Relaxed structures from a DFT study of interstitial Pd in AlAs (F-43m)

They can include metastable forms and reference structures, such as a clean host or a free molecule. Learned potentials proposed many of the starting structures, and made any amorphous part.

A periodic cell (Al27As27Pd, charge +2), relaxed in r2SCAN:
55
Lattice="-8.5181 0 8.5181 0 8.5181 8.5181 -8.5181 8.5181 0" pbc="T T T"
Al -0.012 0.007 0.014
Al -2.819 0.156 2.819
Al -5.708 2.897 2.844
Al -2.837 5.642 2.841
Al -5.721 8.391 2.83
As -4.273 4.271 4.272
As -7.16 7.033 4.288
As -9.908 10.019 4.292
Al -5.728 0.155 5.724
Al -2.841 2.895 5.702
Al -5.71 5.643 5.703
Al -11.374 5.889 5.703
Al -2.824 8.391 5.72
Al -8.531 8.529 5.663
Al -5.687 11.177 5.699
As -7.138 4.247 7.128
As -9.926 7.149 7.139
As -7.132 9.899 7.131
As -12.769 10.016 7.149
As -9.925 12.795 7.135
As -4.291 7.034 7.15
Al -11.329 2.847 8.484
Al -8.532 5.681 8.531
Al -11.405 8.527 8.535
Al -5.659 8.533 8.527
Al -8.533 11.349 8.531
Al -5.733 2.844 8.578
Al -11.339 14.223 8.579
As -9.924 4.246 9.937
As -12.776 7.033 9.914
As -7.139 7.154 9.921
As -9.934 9.897 9.929
As -4.295 10.02 9.915
As -7.143 12.796 9.928
As -15.608 9.884 9.967
As -12.781 12.762 10.028
As -9.974 15.68 9.965
Al -16.986 11.361 11.334
Al -8.593 14.225 11.336
Al -5.696 5.886 11.356
Al -8.537 8.53 11.4
Al -11.376 11.178 11.363
As -9.907 7.033 12.777
As -12.789 9.726 12.792
As -7.158 10.019 12.77
As -15.535 12.764 12.806
Pd -12.791 12.848 12.792
As -10.049 12.761 12.777
As -12.796 15.853 12.785
Al -8.593 11.364 14.248
Al -16.993 14.224 14.247
As -9.971 9.885 15.615
As -12.801 12.76 15.552
As -15.61 15.68 15.613
Al -14.246 14.223 17.002

A periodic cell (Al27As27Pd, charge +2, net moment 2 μB), relaxed in r2SCAN:
55
Lattice="-8.5181 0 8.5181 0 8.5181 8.5181 -8.5181 8.5181 0" pbc="T T T"
Al -0.013 0.001 0.014
Al -2.828 2.821 0.04
Al -5.717 5.717 0.036
Al -2.828 0.007 2.827
Al -0.03 2.821 2.825
Al -8.518 5.72 2.829
Al -5.72 8.539 2.826
Al -5.687 2.847 2.866
Al -2.864 5.685 2.866
As -4.274 4.267 4.273
As -7.105 7.114 4.275
As -9.956 9.941 4.279
Al -5.721 0.006 5.72
Al -8.517 2.82 5.721
Al -2.861 2.848 5.681
Al -5.685 5.686 5.68
Al -0.03 5.72 5.716
Al -8.528 8.528 5.674
Al -2.828 8.538 5.718
Al -11.293 5.751 5.777
Al -5.769 11.313 5.773
As -7.108 4.278 7.101
As -4.278 7.113 7.1
As -12.782 9.94 7.103
As -7.145 9.915 7.144
As -9.956 12.773 7.105
As -9.912 7.14 7.154
Al -5.721 2.822 8.505
Al -8.535 5.655 8.532
Al -2.829 5.721 8.508
Al -11.391 8.527 8.536
Al -5.674 8.529 8.527
Al -8.531 11.382 8.531
As -7.156 7.143 9.908
As -15.643 9.945 9.935
As -9.916 9.912 9.915
As -12.791 12.778 9.918
As -9.946 15.628 9.942
As -9.959 4.277 9.963
As -12.788 7.112 9.963
As -4.284 9.941 9.962
As -7.109 12.773 9.96
Al -5.772 5.753 11.282
Al -11.291 11.313 11.285
Al -8.538 8.528 11.392
As -9.961 7.112 12.789
As -7.109 9.939 12.786
As -12.789 9.964 12.789
As -15.651 12.781 12.788
Pd -12.793 12.805 12.782
As -9.931 12.779 12.794
As -12.791 15.613 12.792
As -9.94 9.943 15.647
As -15.637 15.625 15.64
As -12.788 12.777 15.66

A periodic cell (Al27As27Pd, charge +4), relaxed in r2SCAN with forces of up to 0.11 eV/Å left:
55
Lattice="-8.5181 0 8.5181 0 8.5181 8.5181 -8.5181 8.5181 0" pbc="T T T"
Al -5.629 5.633 0.112
Al -0.125 2.778 2.72
Al -5.676 2.839 2.855
Al -8.5 5.671 2.858
Al -2.853 5.655 2.862
Al -5.687 8.485 2.861
As -4.271 4.244 4.266
As -7.099 7.076 4.264
As -9.948 9.907 4.291
Al -5.691 0.088 5.638
Al -0.111 5.66 5.633
Al -8.511 2.841 5.684
Al -2.869 2.839 5.66
Al -11.252 5.639 5.723
Al -5.69 5.663 5.677
Al -8.498 8.487 5.68
Al -2.863 8.481 5.678
Al -5.644 11.246 5.715
As -7.101 4.244 7.092
As -9.911 7.094 7.12
As -4.275 7.072 7.086
As -12.761 9.903 7.13
As -7.11 9.895 7.114
As -9.931 12.737 7.122
Al -5.71 2.84 8.498
Al -8.506 5.659 8.508
Al -2.876 5.676 8.491
Al -11.338 8.491 8.541
Al -5.682 8.481 8.502
Al -0.129 8.607 8.543
Al -8.496 11.335 8.534
Al -2.863 11.358 8.498
As -9.98 4.269 9.899
As -7.121 7.092 9.926
As -15.599 9.905 9.934
As -9.938 9.928 9.938
As -4.304 9.949 9.897
As -12.765 12.735 9.948
As -9.949 15.557 9.931
As -12.754 7.093 9.971
As -7.108 12.745 9.963
Al -2.813 8.607 11.231
Al -5.713 5.674 11.258
Al -8.528 8.511 11.35
Al -11.346 11.336 11.378
As -9.952 7.094 12.754
As -12.764 9.893 12.76
As -7.122 9.932 12.757
As -15.621 12.582 12.775
As -9.916 12.748 12.764
As -12.62 15.59 12.78
Pd -14.595 14.567 13.836
As -9.982 9.948 15.569
As -12.806 12.787 15.584
As -15.62 15.584 15.801

A periodic cell (Al27As27Pd, charge +4, net moment 2 μB), relaxed in r2SCAN:
55
Lattice="-8.5181 0 8.5181 0 8.5181 8.5181 -8.5181 8.5181 0" pbc="T T T"
Al -5.716 5.721 0.004
Al -2.806 0.045 2.812
Al -5.679 2.859 2.843
Al -5.708 8.509 2.814
Al -2.841 5.682 2.85
As -4.258 4.242 4.262
As -7.104 7.075 4.262
As -9.927 9.943 4.274
Al -5.713 0.044 5.709
Al -8.526 2.826 5.706
Al -2.839 2.857 5.681
Al -5.677 5.681 5.673
Al -11.299 5.787 5.745
Al -8.521 8.517 5.659
Al -2.81 8.508 5.71
Al -5.759 11.259 5.774
As -7.099 4.249 7.094
As -9.901 7.117 7.139
As -4.264 7.074 7.099
As -12.767 9.941 7.104
As -7.138 9.868 7.144
As -9.929 12.758 7.106
Al -8.517 0.012 8.521
Al -11.326 2.827 8.523
Al -5.71 2.827 8.518
Al -8.519 5.657 8.519
Al -2.803 5.72 8.518
Al -11.386 8.518 8.517
Al -5.648 8.52 8.523
Al -8.519 11.362 8.521
As -9.936 4.249 9.948
As -12.773 7.075 9.942
As -7.136 7.12 9.898
As -15.621 9.918 9.933
As -9.898 9.866 9.898
As -4.269 9.943 9.937
As -12.762 12.753 9.95
As -7.107 12.758 9.934
As -9.936 15.636 9.932
Al -8.509 2.826 11.334
Al -5.741 5.787 11.295
Al -11.276 11.258 11.268
Al -8.525 14.239 11.319
Al -8.515 8.517 11.384
As -9.933 7.075 12.78
As -12.775 9.91 12.782
As -7.108 9.943 12.767
As -15.595 12.752 12.8
Pd -12.779 12.776 12.777
As -9.96 12.753 12.762
As -12.776 15.652 12.779
Al -17.03 14.239 14.24
As -9.932 9.918 15.627
As -12.788 12.753 15.609
As -15.619 15.636 15.626

A periodic cell (Al27As27Pd), relaxed in r2SCAN with forces of up to 0.12 eV/Å left:
55
Lattice="-8.5181 0 8.5181 0 8.5181 8.5181 -8.5181 8.5181 0" pbc="T T T"
Al -2.744 2.723 0.062
Al -0.043 2.729 2.761
Al -8.503 5.655 2.849
Al -11.283 8.519 2.777
As -4.244 4.243 4.251
As -7.081 7.083 4.256
As -9.926 9.899 4.269
Al -5.669 0.044 5.661
Al -5.666 5.66 5.673
Al -8.489 8.498 5.69
Al -11.342 11.348 5.674
As -7.095 4.252 7.094
As -9.938 7.094 7.09
As -4.251 7.087 7.089
As -12.764 9.948 7.106
As -7.079 9.95 7.085
As -9.926 12.77 7.095
Al -14.161 5.656 8.519
Al -8.511 5.679 8.508
Al -11.343 8.517 8.514
Al -5.682 8.504 8.499
Al -8.506 11.349 8.51
Al -14.183 11.369 8.522
Al -11.363 14.175 8.51
As -9.921 4.246 9.935
As -12.759 7.099 9.936
As -7.098 7.098 9.932
As -15.583 9.894 9.91
As -9.937 9.948 9.931
As -4.258 9.899 9.942
As -7.088 12.768 9.928
As -9.901 15.575 9.909
As -12.785 12.79 9.959
Al -8.52 8.521 11.339
Al -5.669 11.35 11.349
Al -11.348 5.668 11.353
Al -14.168 8.507 11.371
Al -11.359 11.36 11.355
Al -14.212 14.201 11.383
As -15.756 12.721 12.665
As -12.741 15.731 12.722
As -9.938 7.105 12.763
As -12.783 9.96 12.784
As -7.113 9.952 12.76
As -9.963 12.791 12.781
Pd -14.036 13.951 14.064
Al -8.525 5.665 14.167
Al -11.37 8.512 14.175
Al -14.189 11.403 14.197
Al -8.525 11.373 14.181
Al -11.392 14.198 14.206
As -9.902 9.894 15.588
As -15.595 15.619 15.597
As -12.654 12.7 15.768
Al -17.016 17.01 17.022

A periodic cell (Al27As27Pd, charge +1, net moment 1 μB), relaxed in r2SCAN:
55
Lattice="-8.5181 0 8.5181 0 8.5181 8.5181 -8.5181 8.5181 0" pbc="T T T"
Al -0.013 0.01 0.015
Al -2.833 0.106 2.833
Al -5.705 2.883 2.845
Al -2.842 5.655 2.846
Al -5.712 8.428 2.836
As -4.276 4.269 4.274
As -7.144 7.053 4.28
As -9.923 9.996 4.283
Al -5.713 0.107 5.708
Al -2.842 2.882 5.699
Al -5.709 5.655 5.703
Al -11.352 5.834 5.718
Al -2.83 8.429 5.712
Al -8.528 8.53 5.665
Al -5.691 11.236 5.702
As -7.131 4.244 7.122
As -4.283 7.054 7.135
As -9.917 7.152 7.149
As -7.129 9.912 7.13
As -12.778 9.994 7.133
As -9.932 12.798 7.126
Al -8.536 5.667 8.534
Al -11.403 8.528 8.536
Al -5.662 8.532 8.526
Al -8.534 11.361 8.533
Al -14.233 11.363 8.563
Al -11.352 14.21 8.567
As -9.937 4.243 9.948
As -12.783 7.051 9.927
As -7.149 7.155 9.912
As -9.937 9.908 9.934
As -4.286 9.997 9.929
As -7.135 12.798 9.936
As -15.612 9.903 9.964
As -12.794 12.779 9.991
As -9.968 15.662 9.959
Al -5.714 5.831 11.338
Al -8.581 14.213 11.35
Al -8.538 8.528 11.399
Al -11.372 11.236 11.36
Al -17.002 11.362 11.352
As -9.921 7.05 12.785
As -12.789 9.787 12.792
As -7.142 9.996 12.777
As -15.571 12.78 12.791
Pd -12.791 12.847 12.789
As -10.01 12.778 12.791
As -12.795 15.775 12.785
Al -8.577 11.363 14.23
Al -17.001 14.211 14.232
As -9.968 9.905 15.62
As -12.788 12.78 15.586
As -15.615 15.665 15.619
Al -11.349 11.366 17.017
Al -14.233 14.21 17.011

A periodic cell (Al27As27Pd, charge +3, net moment 1 μB), relaxed in r2SCAN with forces of up to 0.14 eV/Å left:
55
Lattice="-8.5181 0 8.5181 0 8.5181 8.5181 -8.5181 8.5181 0" pbc="T T T"
Al -0.118 0.107 0.027
Al -5.649 5.648 0.093
Al -2.808 0.109 2.725
Al -0.108 2.796 2.735
Al -5.681 2.837 2.858
Al -8.503 5.675 2.856
Al -2.854 5.657 2.862
Al -5.687 8.487 2.857
As -4.269 4.236 4.269
As -7.096 7.074 4.267
As -9.941 9.914 4.285
Al -5.689 0.044 5.65
Al -8.507 2.838 5.678
Al -2.866 2.83 5.673
Al -11.268 5.652 5.706
Al -5.689 5.657 5.677
Al -0.078 5.688 5.672
Al -8.504 8.489 5.678
Al -2.865 8.479 5.673
Al -5.655 11.262 5.706
As -7.097 4.235 7.094
As -9.912 7.09 7.122
As -4.275 7.064 7.086
As -12.772 9.882 7.116
As -7.114 9.895 7.115
As -9.934 12.726 7.113
Al -5.697 2.828 8.5
Al -8.503 5.658 8.509
Al -2.87 5.668 8.495
Al -11.339 8.494 8.541
Al -5.686 8.478 8.5
Al -8.5 11.337 8.536
As -9.983 4.27 9.898
As -7.117 7.085 9.928
As -15.603 9.909 9.939
As -9.933 9.921 9.944
As -4.311 9.952 9.891
As -12.773 12.724 9.945
As -9.951 15.56 9.928
As -12.757 7.09 9.968
As -7.109 12.745 9.965
Al -5.684 5.693 11.286
Al -8.523 8.503 11.355
Al -11.345 11.337 11.375
As -12.614 15.596 12.742
As -9.952 7.087 12.761
As -12.765 9.895 12.76
As -7.112 9.915 12.768
As -15.636 12.591 12.764
As -9.915 12.746 12.765
Pd -14.573 14.547 13.843
As -9.993 9.954 15.564
As -12.813 12.793 15.578
As -15.653 15.594 15.795
Al -11.39 11.371 17.009

A periodic cell (Al27As27Pd, charge +3, net moment 3 μB), relaxed in r2SCAN with forces of up to 0.10 eV/Å left:
55
Lattice="-8.5181 0 8.5181 0 8.5181 8.5181 -8.5181 8.5181 0" pbc="T T T"
Al -0.013 0.019 0.015
Al -2.835 2.827 0.023
Al -5.717 5.727 0.018
Al -2.833 0.015 2.83
Al -0.027 2.827 2.833
Al -8.526 5.728 2.828
Al -5.691 2.854 2.857
Al -2.864 5.692 2.863
As -4.276 4.252 4.274
As -7.099 7.104 4.273
As -9.959 9.937 4.281
Al -5.717 0.013 5.712
Al -8.522 2.825 5.712
Al -2.861 2.853 5.689
Al -5.686 5.692 5.685
Al -0.023 5.726 5.716
Al -8.53 8.529 5.666
Al -11.288 5.774 5.771
Al -5.777 11.301 5.775
As -7.102 4.257 7.104
As -4.272 7.104 7.097
As -12.788 9.936 7.108
As -9.955 12.772 7.111
As -9.898 7.141 7.164
As -7.152 9.892 7.153
Al -5.715 2.825 8.525
Al -8.534 5.646 8.53
Al -2.831 5.728 8.525
Al -11.398 8.527 8.531
Al -5.662 8.529 8.529
Al -8.531 11.389 8.531
As -7.167 7.143 9.893
As -15.643 9.941 9.943
As -9.908 9.89 9.907
As -9.943 15.633 9.941
As -9.964 4.26 9.963
As -12.792 7.104 9.966
As -4.279 9.94 9.958
As -12.786 12.772 9.952
As -7.111 12.775 9.953
Al -5.778 5.775 11.287
Al -11.284 11.3 11.285
Al -14.23 8.548 11.351
Al -8.534 8.526 11.397
As -9.966 7.104 12.79
As -7.109 9.937 12.784
As -12.788 9.972 12.793
As -15.634 12.774 12.794
Pd -12.794 12.807 12.784
As -9.949 12.773 12.789
As -12.79 15.61 12.791
Al -11.349 8.547 14.231
As -9.94 9.941 15.643
As -12.792 12.775 15.627
As -15.642 15.631 15.639

A periodic cell (Al27As27Pd, charge +1, net moment 1 μB), relaxed in r2SCAN with forces of up to 0.10 eV/Å left:
55
Lattice="-8.5181 0 8.5181 0 8.5181 8.5181 -8.5181 8.5181 0" pbc="T T T"
Al -2.825 0.02 2.828
Al -5.643 2.857 2.828
Al -8.482 5.698 2.851
As -4.237 4.282 4.247
As -7.063 7.113 4.267
As -9.91 9.933 4.258
Al -2.78 2.9 5.63
Al -8.519 2.856 5.673
Al -5.648 5.688 5.684
Al -8.484 8.525 5.681
As -12.825 9.766 7.026
As -7.098 4.277 7.079
As -9.922 7.101 7.069
As -4.232 7.107 7.102
As -7.064 9.948 7.089
As -9.782 12.849 7.071
Pd -11.743 11.647 8.113
Al -8.515 0.018 8.504
Al -11.352 2.851 8.502
Al -5.716 2.895 8.534
Al -14.184 5.692 8.499
Al -8.525 5.681 8.494
Al -2.811 5.727 8.529
Al -11.343 8.48 8.505
Al -5.649 8.537 8.508
Al -8.438 11.38 8.517
As -9.934 4.269 9.917
As -12.778 7.106 9.931
As -7.129 7.143 9.89
As -15.6 9.934 9.93
As -9.96 9.996 9.89
As -4.238 9.951 9.93
As -7.06 12.805 9.95
As -9.905 15.631 9.952
As -12.799 12.846 10.064
Al -8.518 2.857 11.332
Al -11.353 5.686 11.328
Al -8.543 8.559 11.309
Al -5.756 5.786 11.365
Al -14.176 8.529 11.359
Al -11.348 11.381 11.403
As -9.959 7.147 12.728
As -7.129 9.978 12.72
As -12.773 9.951 12.784
As -15.618 12.786 12.754
As -9.916 12.807 12.778
As -12.771 15.632 12.752
Al -8.486 5.788 14.101
Al -5.77 8.494 14.077
Al -11.352 8.541 14.199
Al -14.184 11.383 14.191
Al -11.359 14.208 14.183
As -9.928 9.954 15.609
As -12.768 12.797 15.605
As -15.614 15.636 15.602

A periodic cell (Al27As27Pd), relaxed in r2SCAN with forces of up to 0.14 eV/Å left:
55
Lattice="-8.5181 0 8.5181 0 8.5181 8.5181 -8.5181 8.5181 0" pbc="T T T"
Al -2.857 0.045 2.834
Al -5.696 2.877 2.837
As -7.093 7.198 4.213
As -4.287 4.3 4.261
As -9.957 9.987 4.253
Al -5.699 0.033 5.673
Al -8.522 2.916 5.687
Al -2.859 2.879 5.675
Pd -8.498 5.553 5.707
Al -11.35 5.714 5.67
Al -5.716 5.704 5.695
Al -8.526 8.58 5.676
As -4.278 7.141 7.096
As -9.966 7.197 7.135
As -12.77 9.946 7.094
As -7.099 9.988 7.103
As -9.956 12.814 7.096
As -6.99 4.215 7.229
Al -8.536 0.035 8.51
Al -11.362 2.879 8.525
Al -14.212 5.706 8.513
Al -8.502 5.704 8.518
Al -2.856 5.717 8.511
Al -5.686 8.56 8.523
Al -8.533 11.396 8.514
Al -11.389 8.556 8.552
Al -14.129 11.298 8.594
As -9.937 4.298 9.938
As -12.784 7.113 9.942
As -7.096 7.139 9.946
As -9.936 9.953 9.932
As -4.271 9.986 9.937
As -12.779 12.811 9.945
As -7.117 12.817 9.939
As -9.962 15.665 9.928
As -15.629 9.949 9.955
Al -14.17 8.56 11.336
Al -11.416 11.314 11.304
Al -8.52 2.878 11.362
Al -11.36 5.702 11.368
Al -5.68 5.718 11.366
Al -8.515 8.547 11.37
Al -8.551 14.231 11.352
As -10.047 12.763 12.672
As -9.945 7.133 12.781
As -12.79 9.956 12.789
As -7.114 9.99 12.784
As -15.618 12.815 12.78
As -12.781 15.663 12.78
Al -8.527 5.708 14.198
Al -11.356 8.549 14.209
Al -14.196 11.4 14.201
As -9.944 9.991 15.615
As -12.772 12.821 15.618
As -15.629 15.652 15.616

A periodic cell (Al27As27Pd), relaxed in r2SCAN with forces of up to 0.13 eV/Å left:
55
Lattice="-8.5181 0 8.5181 0 8.5181 8.5181 -8.5181 8.5181 0" pbc="T T T"
Al -0.048 0.04 0.049
Al -2.792 2.785 0.054
Al -2.804 0.034 2.805
Al -5.683 2.842 2.842
Al -0.052 2.784 2.794
Al -8.516 5.671 2.846
Al -2.843 5.682 2.846
Al -5.674 8.511 2.849
As -4.258 4.257 4.261
As -7.098 7.095 4.263
As -9.94 9.931 4.27
Al -5.679 5.671 5.682
Al -14.2 8.518 5.684
Al -8.511 8.511 5.686
Al -2.846 8.513 5.676
Al -11.356 11.359 5.686
As -7.1 4.256 7.102
As -9.941 7.1 7.099
As -4.26 7.096 7.1
As -12.774 9.938 7.104
As -7.097 9.946 7.097
As -9.927 12.78 7.101
Al -8.516 5.68 8.516
Al -11.355 8.516 8.523
Al -5.684 8.513 8.512
Al -14.194 11.356 8.521
Al -8.519 11.352 8.523
Al -11.359 14.19 8.517
As -9.939 4.265 9.941
As -12.777 7.101 9.94
As -7.1 7.101 9.938
As -15.611 9.933 9.943
As -9.937 9.936 9.94
As -4.268 9.932 9.942
As -12.775 12.776 9.944
As -7.101 12.779 9.934
As -9.941 15.608 9.944
Al -8.519 8.517 11.359
Al -11.356 11.351 11.357
Al -14.198 14.194 11.366
As -15.694 12.721 12.694
As -12.73 15.689 12.722
As -9.936 7.1 12.781
As -12.78 9.945 12.781
As -7.102 9.941 12.777
As -9.946 12.777 12.779
Al -14.199 11.382 14.197
Al -8.52 11.358 14.196
Al -17.018 14.199 14.201
Pd -14.214 14.179 14.214
Al -11.374 14.195 14.199
As -9.941 9.935 15.613
As -12.701 12.717 15.698
As -15.678 15.704 15.682
Al -14.199 14.198 17.026

A periodic cell (Al27As27Pd, charge +3, net moment 1 μB), relaxed in r2SCAN with forces of up to 0.11 eV/Å left:
55
Lattice="-8.5181 0 8.5181 0 8.5181 8.5181 -8.5181 8.5181 0" pbc="T T T"
As -4.069 4.214 4.197
As -7.103 7.073 4.2
As -9.903 9.893 4.204
Pd -6.098 3.253 5.194
Al -5.681 5.743 5.615
Al -8.499 8.502 5.637
Al -11.253 11.295 5.679
As -9.968 7.095 7.015
As -12.788 9.923 7.04
As -4.229 7.034 7.076
As -7.081 9.895 7.054
As -9.898 12.747 7.077
As -7.127 4.212 7.223
Al -8.609 5.767 8.505
Al -11.368 8.503 8.46
Al -5.68 8.489 8.462
Al -8.495 11.312 8.467
Al -11.323 14.146 8.499
Al -5.667 14.135 8.468
Al -8.486 16.986 8.502
Al -14.155 11.302 8.563
As -9.936 4.205 9.888
As -12.809 7.092 9.86
As -7.074 7.064 9.9
As -15.62 9.897 9.919
As -9.961 9.922 9.866
As -4.228 9.86 9.909
As -7.106 12.742 9.881
As -12.755 12.751 9.92
As -9.914 15.567 9.908
Al -11.321 5.764 11.216
Al -8.6 8.463 11.225
Al -5.673 11.338 11.222
Al -14.187 8.505 11.325
Al -17.013 11.34 11.331
Al -11.363 11.317 11.325
Al -8.506 14.146 11.325
Al -14.193 14.153 11.33
Al -11.323 16.981 11.34
As -12.774 9.902 12.741
As -15.6 12.739 12.741
As -9.955 12.743 12.726
As -12.76 15.558 12.728
As -9.926 7.06 12.758
As -7.1 9.733 12.751
Al -11.367 8.493 14.139
Al -14.192 11.319 14.154
Al -8.617 11.341 14.161
Al -17.01 14.147 14.155
Al -11.369 14.146 14.158
Al -14.152 16.913 14.206
As -9.931 9.861 15.605
As -12.774 12.726 15.569
As -15.619 15.547 15.599
Al -11.37 11.334 16.985

A periodic cell (Al27As27Pd, charge +3, net moment 1 μB), relaxed in r2SCAN:
55
Lattice="-8.5181 0 8.5181 0 8.5181 8.5181 -8.5181 8.5181 0" pbc="T T T"
Pd -1.462 1.436 1.373
Al -5.736 8.5 2.844
Al -5.699 2.878 2.852
Al -2.913 5.701 2.851
As -4.289 4.265 4.258
As -7.133 7.082 4.261
As -9.969 9.922 4.287
Al -2.912 8.502 5.623
Al -2.903 2.872 5.695
Al -5.714 5.674 5.659
Al -0.063 5.68 5.663
Al -8.519 8.499 5.7
Al -5.717 11.33 5.66
As -7.139 4.271 7.064
As -9.992 7.1 7.099
As -4.296 7.084 7.058
As -12.825 9.923 7.089
As -7.121 9.937 7.105
As -9.96 12.763 7.097
Al -5.731 2.875 8.466
Al -8.519 5.702 8.473
Al -2.903 5.677 8.472
Al -11.399 8.533 8.515
Al -5.692 8.499 8.475
Al -8.551 11.349 8.52
Al -5.721 14.202 8.522
As -9.972 4.275 9.923
As -12.825 7.101 9.913
As -7.121 7.102 9.928
As -15.684 9.922 9.908
As -9.976 9.934 9.92
As -4.26 9.917 9.934
As -12.825 12.767 9.912
As -7.124 12.762 9.924
As -9.973 15.607 9.918
Al -5.71 5.683 11.321
Al -8.551 8.532 11.323
Al -11.4 11.353 11.317
Al -17.021 11.437 11.433
Al -8.524 14.196 11.362
Al -11.442 16.964 11.445
As -9.955 7.099 12.743
As -12.826 9.94 12.735
As -7.122 9.921 12.748
As -9.987 12.764 12.739
As -15.616 12.805 12.798
As -12.842 15.57 12.798
Al -8.523 11.399 14.144
Al -5.713 8.525 14.178
Al -11.363 14.203 14.175
As -9.97 9.922 15.551
As -12.852 12.809 15.554
As -15.619 15.566 15.558
Al -8.494 8.446 16.91
Al -11.446 11.454 16.923

A periodic cell (Al27As27Pd, charge +3, net moment 3 μB), relaxed in r2SCAN:
55
Lattice="-8.5181 0 8.5181 0 8.5181 8.5181 -8.5181 8.5181 0" pbc="T T T"
Pd -1.459 1.434 1.394
Al -8.533 5.698 2.843
Al -2.898 5.683 2.842
Al -5.703 8.495 2.843
As -4.305 4.263 4.249
As -9.97 9.924 4.236
As -7.123 7.092 4.253
Al -8.532 2.876 5.654
Al -2.897 2.875 5.662
Al -5.712 5.689 5.659
Al -0.062 5.68 5.658
Al -8.534 8.495 5.671
Al -2.895 8.498 5.652
Al -5.714 11.317 5.66
As -7.125 4.266 7.066
As -9.979 7.092 7.088
As -4.305 7.093 7.069
As -12.811 9.925 7.078
As -7.145 9.931 7.091
As -9.974 12.773 7.091
Al -5.711 2.876 8.472
Al -8.534 5.683 8.475
Al -2.894 5.699 8.477
Al -11.392 8.523 8.505
Al -5.726 8.496 8.479
Al -8.564 11.364 8.509
Al -5.716 14.196 8.528
As -9.971 4.243 9.921
As -12.809 7.089 9.915
As -7.141 7.087 9.924
As -15.65 9.925 9.92
As -9.977 9.923 9.918
As -4.296 9.923 9.923
As -12.803 12.776 9.914
As -7.149 12.774 9.92
As -9.97 15.641 9.92
Al -5.713 5.681 11.313
Al -8.561 8.524 11.331
Al -11.388 11.367 11.328
Al -16.989 11.445 11.418
Al -5.722 11.394 11.361
Al -11.478 16.97 11.426
As -12.801 9.93 12.748
As -9.973 12.773 12.744
As -9.969 7.09 12.752
As -7.139 9.924 12.755
As -15.597 12.811 12.812
As -12.851 15.559 12.802
Al -5.715 8.54 14.175
Al -11.362 14.197 14.179
As -12.865 12.813 15.545
As -9.969 9.922 15.603
As -15.608 15.558 15.555
Al -11.477 11.444 16.938
Al -16.979 16.968 16.933

A periodic cell (Al27As27Pd, charge +1, net moment 1 μB), relaxed in r2SCAN with forces of up to 0.16 eV/Å left:
55
Lattice="-8.5181 0 8.5181 0 8.5181 8.5181 -8.5181 8.5181 0" pbc="T T T"
Al -5.624 2.853 2.859
Al -8.462 5.686 2.861
As -4.219 4.29 4.266
As -7.04 7.089 4.272
As -10.017 9.925 4.256
Pd -7.892 10.854 5.295
Al -8.47 2.857 5.7
Al -2.839 2.872 5.703
Al -11.294 5.703 5.69
Al -5.632 5.681 5.701
Al -8.488 8.441 5.678
Al -14.154 8.55 5.686
As -7.058 4.279 7.119
As -4.171 7.086 7.092
As -12.747 9.957 7.122
As -9.863 12.786 7.087
As -9.906 7.109 7.153
As -7.059 9.854 7.33
Al -11.326 2.862 8.515
Al -14.169 5.741 8.544
Al -8.466 5.684 8.546
Al -16.997 8.549 8.522
Al -11.325 8.557 8.546
Al -14.166 11.374 8.53
Al -11.279 14.187 8.514
Al -5.524 8.445 8.578
Al -8.473 11.408 8.592
As -9.948 4.305 9.939
As -15.595 9.97 9.948
As -12.698 12.765 9.928
As -9.866 15.607 9.929
As -7.047 7.111 9.958
As -12.754 7.157 9.963
As -9.887 9.951 9.963
As -4.199 9.957 9.954
As -7.027 12.814 9.971
Al -8.507 2.885 11.308
Al -14.05 14.244 11.299
Al -11.32 16.993 11.3
Al -11.34 5.73 11.373
Al -8.458 8.547 11.38
Al -14.181 8.568 11.387
Al -11.28 11.381 11.375
As -15.606 12.958 12.687
As -9.922 7.161 12.777
As -12.719 9.974 12.779
As -7.049 9.969 12.791
As -9.881 12.8 12.802
As -12.716 15.641 12.801
Al -14.068 11.491 14.119
Al -8.497 5.772 14.199
Al -11.312 8.566 14.212
As -9.9 9.973 15.634
As -12.747 12.836 15.648
As -15.576 15.663 15.624

A periodic cell (Al27As27Pd), relaxed in r2SCAN with forces of up to 0.13 eV/Å left:
55
Lattice="-8.5181 0 8.5181 0 8.5181 8.5181 -8.5181 8.5181 0" pbc="T T T"
Al -0.032 2.831 2.844
Al -5.714 8.516 2.842
Al -2.865 5.668 2.855
As -4.301 4.261 4.264
As -7.132 7.102 4.266
As -9.973 9.936 4.265
Al -2.872 2.843 5.677
Al -5.715 5.678 5.686
Al -0.035 5.683 5.664
Al -8.548 8.521 5.686
Al -2.877 8.519 5.675
Al -5.714 11.356 5.675
Al -14.137 8.419 5.763
As -7.137 4.259 7.097
As -9.957 7.085 7.103
As -4.299 7.109 7.093
As -12.796 9.939 7.114
As -7.132 9.948 7.106
As -9.979 12.796 7.087
Al -5.721 2.837 8.517
Al -14.177 5.693 8.492
Al -8.54 5.671 8.534
Al -2.882 5.689 8.507
Al -11.422 8.459 8.484
Al -5.714 8.52 8.519
Al -0.032 8.514 8.517
Al -2.867 11.34 8.534
Al -8.558 11.375 8.512
As -9.969 4.255 9.945
As -7.142 7.122 9.946
As -15.651 9.934 9.938
As -10.055 9.918 9.853
As -4.306 9.938 9.949
As -12.824 12.792 9.924
As -7.1 12.856 9.885
As -9.981 15.624 9.93
As -12.804 7.09 9.952
Al -5.723 5.683 11.349
Al -11.405 11.363 11.339
Al -2.874 8.518 11.36
Al -8.542 8.565 11.373
Pd -8.43 11.212 11.388
Al -5.738 11.34 11.382
Al -8.552 14.211 11.35
As -9.97 7.115 12.772
As -12.811 9.943 12.772
As -15.649 12.779 12.772
As -10.003 12.818 12.794
As -12.786 15.586 12.776
As -7.007 9.842 12.927
Al -8.537 11.332 14.188
Al -11.395 14.197 14.23
As -9.974 9.932 15.614
As -12.796 12.758 15.62
As -15.647 15.591 15.634
